Relaxed structures: Sn2S3Se

Biaxial strain was applied to Sn2S3Se in the (11-20) plane. Positive strain is tensile. The atoms and the rest of the lattice relaxed, so that the only stress is the imposed one.

Sn2S3Se (P3m1), -3% biaxial strain in the (11-20) plane, relaxed in PBE+D3(BJ) (VASP):
{"group": "Cm", "cell": {"a": 6.231, "b": 3.758, "c": 11.442, "beta": 90.0}, "sites": [["S", "2a", 0.008, 0, 0.0117], ["S", "2a", 0.1623, 0.5, 0.2437], ["S", "2a", 0.4929, 0.5, 0.5006], ["Se", "2a", 0.3364, 0, 0.7401], ["Sn", "2a", 0.173, 0.5, 0.8824], ["Sn", "2a", 0.3274, 0, 0.3715]]}

Sn2S3Se (P3m1), -1.5% biaxial strain in the (11-20) plane, relaxed in PBE+D3(BJ) (VASP):
{"group": "Cm", "cell": {"a": 6.327, "b": 3.73, "c": 11.619, "beta": 90.0}, "sites": [["S", "2a", 0.0036, 0, 0.0095], ["S", "2a", 0.1645, 0.5, 0.2458], ["S", "2a", 0.4969, 0.5, 0.4986], ["Se", "2a", 0.3349, 0, 0.7421], ["Sn", "2a", 0.1696, 0.5, 0.8823], ["Sn", "2a", 0.3306, 0, 0.3716]]}

Sn2S3Se (P3m1), +1.5% biaxial strain in the (11-20) plane, relaxed in PBE+D3(BJ) (VASP):
{"group": "Cm", "cell": {"a": 6.52, "b": 3.689, "c": 11.973, "beta": 90.0}, "sites": [["S", "2a", 0.0027, 0, 0.9952], ["S", "2a", 0.3311, 0, 0.7497], ["S", "2a", 0.4977, 0.5, 0.5054], ["Se", "2a", 0.1682, 0.5, 0.2537], ["Sn", "2a", 0.1643, 0.5, 0.628], ["Sn", "2a", 0.336, 0, 0.1181]]}

Sn2S3Se (P3m1), +3% biaxial strain in the (11-20) plane, relaxed in PBE+D3(BJ) (VASP):
{"group": "Cm", "cell": {"a": 6.616, "b": 3.674, "c": 12.15, "beta": 90.0}, "sites": [["S", "2a", 0.0045, 0, 0.9975], ["S", "2a", 0.3291, 0, 0.7474], ["S", "2a", 0.4963, 0.5, 0.5075], ["Se", "2a", 0.1696, 0.5, 0.2516], ["Sn", "2a", 0.1625, 0.5, 0.6278], ["Sn", "2a", 0.3381, 0, 0.1182]]}

Sn2S3Se (P3m1), +3% biaxial strain in the (11-20) plane, other dimensions held, relaxed in PBE+D3(BJ) (VASP):
{"group": "Cm", "cell": {"a": 6.616, "b": 3.709, "c": 12.15, "beta": 90.0}, "sites": [["S", "2a", 0.0032, 0, 0.9979], ["S", "2a", 0.33, 0, 0.7469], ["S", "2a", 0.4974, 0.5, 0.508], ["Se", "2a", 0.169, 0.5, 0.2511], ["Sn", "2a", 0.1636, 0.5, 0.6278], ["Sn", "2a", 0.3369, 0, 0.1182]]}
